Computed properties of Ce2RuAlO6 (P4/mmm)

Ce2RuAlO6 was modelled from La2TiAlO6 (P4/mmm; itself made from LaAlO3 by substitution) by replacing Ti by Fe, then replacing Fe by Ru, then replacing La by Ce.

VASP relaxed the cell in PBEsol, with PBE PAW potentials (O, Al, Ru_pv, Ce), a 520 eV cutoff, Gaussian smearing of 0.1 eV. A copy was also relaxed with the machine-learned potential SevenNet-l3i5.

Computing times, on virtual CPUs of a shared server
Method | k-points | One run
PBEsol (VASP) | 9×9×4 | 3.6 min on 2 CPUs
SevenNet-l3i5 | n/a | under 1 s on 1 CPU
One run is the wall time to compute the 10-atom cell from scratch, at fixed geometry with those k-points, plus any analysis of its bands, orbitals and charges, which differs between methods.

A machine-learned potential finds that this structure, once disturbed, distorts and gains at least 161 meV per atom. The density of states is a broadened average over interpolated bands, and can be 20% or more from the value at the Fermi level itself. PBEsol often misses the gap of magnetic compounds like this one. Bulk Ce2RuAlO6 was computed with parallel spins. At its relaxed geometry under PBEsol, the lower of two antiparallel starts ends about 15 meV per magnetic atom higher, and no other order was tried.

The crystal is tetragonal (P4/mmm). Its primitive cell in POSCAR format:
Ce2RuAlO6
1.0
3.8325 0 0
0 3.8325 0
0 0 7.5994
O Al Ru Ce
6 1 1 2
Direct
0.5 0 0
0 0.5 0
0 0 0.2396
0.5 0 0.5
0 0.5 0.5
0 0 0.7604
0 0 0
0 0 0.5
0.5 0.5 0.2512
0.5 0.5 0.7488

At 0 K, SevenNet-l3i5 finds it unstable, with imaginary vibration at the zone centre (down to 151i cm⁻¹).

Method | Formation energy (eV/atom) | Spin moment per atom (μB) | Volume per atom (Å³) | Density of states at E_F (states/eV per atom)
PBEsol | −2.621 | 0.13 | 11.16 | 1.34
SevenNet-l3i5 | −2.477 | n/a | 11.67 | n/a

It has no band gap in PBEsol, and the states at the Fermi level are mainly Ce f. In GPAW, PBEsol gives a density of states at E_F of 1.46 states/eV per atom.